Magnetic moments of BaTbCr2O6 (P-1)

The starting structure is that of BaTbMn2O6 (Cmmm), with Mn replaced by Cr.

Method
VASP relaxed the atoms and the lattice in PBE+U, with PBE PAW potentials (O, Cr_pv, Ba_sv_GW, Tb_3), a 520 eV cutoff, Gaussian smearing of 0.05 eV, U = 3.7 eV on Cr d and 4×4×3 k-points along the computed cell's own vectors. r2SCAN was run once at that geometry, with no U, from the same starting spins. Its potential for Cr has the 3p shell in the core. The spins are collinear and spin–orbit coupling is left out, so no moment has an orbital part. An atom's moment is the part within a sphere round it, so the atoms' moments needn't add up to the cell's. In a test, such moments on V to Ni lay typically 0.2 to 0.4 μB from measured ordered moments. In a test, a search of spin orders like the one below ended with antiparallel spins for three in four known antiferromagnets, and with parallel ones for seven in eight ferromagnets.

Computing times, on virtual CPUs of a shared server
Method | k-points | Work | Runs | Total CPU time
PBE+U (VASP) | 4×4×3 | 1 cell of 20 atoms, relaxed | 27 | 17 h
r2SCAN (VASP) | 4×4×3 | 1 cell of 20 atoms, fixed geometry | 1 | 66 min
A total includes any relaxation, mostly from another method's geometry, and further runs for band edges, spin states, other properties or references, whose cells and meshes can differ.

The 4f electrons of Tb are frozen in the core, as in Tb³⁺, so no computed moment includes theirs. By Hund's rules the free ion has 9 μB, from spin and orbit together, and a crystal's field can lower that. The PBE+U formation energy is against the pure elements, each relaxed by the same method but with no U on Cr. It includes the fitted corrections of Wang et al. (2021) that the Materials Project uses: −0.687 eV for each O and −1.999 eV for each Cr. In a test on known compounds, such values lay typically 0.05 eV per atom from measured enthalpies, and over 0.18 in one case of ten. It doesn't show whether the crystal is stable against other compounds.

Structure
The crystal is triclinic (P-1). Its 20-atom cell in JSON:
{"lattice_angstrom": [[3.8369, -4.0042, -0.0154], [3.8548, 4.0216, 0.0037], [-0.012, 0.0191, 7.7955]], "species": ["O", "O", "O", "O", "O", "O", "O", "O", "O", "O", "O", "O", "Cr", "Cr", "Cr", "Cr", "Ba", "Ba", "Tb", "Tb"], "fractional": [[0.962, 0.4688, 0.287], [0.2736, 0.2693, 0.9885], [0.1988, 0.1933, 0.5013], [0.4657, 0.5518, 0.2987], [0.8036, 0.8051, 0.4967], [0.5385, 0.0408, 0.2833], [0.5368, 0.4466, 0.6994], [0.9686, 0.0397, 0.7604], [0.0404, 0.5296, 0.7111], [0.7289, 0.7291, 0.0095], [0.0339, 0.9587, 0.2377], [0.464, 0.9577, 0.7148], [0.7469, 0.7506, 0.2563], [0.2524, 0.2535, 0.2564], [0.2556, 0.2478, 0.7418], [0.75, 0.7449, 0.7417], [0.755, 0.247, 0.0067], [0.2474, 0.7514, 0.9914], [0.7746, 0.2279, 0.5073], [0.2278, 0.7705, 0.4908]]}

Spin moments in μB, without the 4f electrons of Tb, in the same order of atoms:
PBE+U: −0.01 0.02 0.00 −0.06 0.00 0.00 0.06 0.03 0.01 −0.02 −0.03 0.00 2.11 2.87 −2.10 −2.87 0.00 0.00 0.00 0.00
r2SCAN: 0.02 0.01 0.00 −0.07 0.00 0.02 0.07 0.02 −0.02 −0.01 −0.02 −0.02 2.12 2.72 −2.12 −2.72 0.00 0.00 0.00 0.00

Results
Net spin moment of the 20-atom cell, without the 4f electrons of Tb: PBE+U gives 0.00 μB, r2SCAN gives 0.00 μB
Formation energy: PBE+U gives −2.842 eV/atom
Volume: PBE+U gives 12.03 Å³ per atom

In PBE+U the state given has antiparallel spins that cancel, and a gap at the computed k-points. Its spins started with sizes of 4 μB on Cr. The crystal was first relaxed from a start with parallel spins, and two other patterns of signs were then tried at that geometry. The lower lay 6 meV per atom of Cr below the first state, so it was relaxed in its turn and was taken further. The first had parallel spins, with a net moment of 10.00 μB for this cell. So small a difference leaves the true order open. While the symmetry was kept, the lowest of these states had partly filled d levels and no gap. So it was relaxed again with no symmetry, which lets the d orbitals fill otherwise. That lowered it by 27 meV per atom, and gave the structure and values here. The orders weren't compared again. Any distortions of under 0.02 Å were then averaged out. The crystal started in the space group Cmmm and ended in P-1. That change may belong to this one state at 0 K, and need not be seen in a sample.